Crystal record: Sc3RhIn3Si2 (P-62m)

This crystal was modelled from Sc3CuIn3Si2 (P-62m) by replacing Cu by Rh.

How was it computed?
The DFT code relaxed the cell in r2SCAN, with the DFT code's soft PAW datasets, plane waves to 500 eV, Gaussian smearing of 0.1 eV. A copy was also relaxed with PBEsol and the machine-learned potential PET-OMAD-S.

Computing times, on virtual CPUs of a shared AMD EPYC server
Method | k-points | One run
r2SCAN | 5×5×8 | 51 s on 1 CPU
PBEsol | 5×5×8 | 23 s on 1 CPU
r2SCAN+D3(BJ)-ATM+SOC | 5×5×8 | 2.1 min on 6 CPUs
HSE06 | 5×5×8 | 50 s on 6 CPUs
PET-OMAD-S | n/a | under 1 s on 1 CPU
One run is the wall time to compute the 9-atom cell from scratch, at fixed geometry with those k-points, plus any analysis of its bands, orbitals and charges, which differs between methods.

The resistivity is only the part that phonons cause in a perfect, ordered crystal, by the Boltzmann equation with harmonic phonons and no thermal expansion. In tests, half of 74 compounds measured 1.1 to 2 times r2SCAN's value, or 1.2 to 2.1 times PBEsol's, in part from their defects. A quarter measured more, carbides often several times as much, and a few about a third less than was computed. The mean over directions is the inverse of the mean conductivity, and is near a polycrystal's value.

Where are the atoms?
Hexagonal, P-62m (No. 189), with a = 6.995 Å, c = 4.109 Å
Si 2d (1/3, 2/3, 1/2)
Sc 3f (0, 0.5926, 0)
Rh 1a (0, 0, 0)
In 3g (0, 0.2531, 1/2)

What is known of its stability?
At 0 K, r2SCAN finds no imaginary vibration in a supercell of 108 atoms.

What does the calculation predict?
Method | Formation energy (eV/atom) | Volume per atom (Å³) | Resistivity from phonons at 300 K (mean over directions), in μΩ cm | Bulk modulus (GPa)
r2SCAN | −0.664 | 19.35 | 35.7 | n/a
PBEsol | −0.631 | 18.89 | 31.9 | 105
PET-OMAD-S | −0.627 | 18.94 | n/a | 99

It has no band gap in r2SCAN, and the states at the Fermi level are mainly Sc d. It has none in HSE06 either.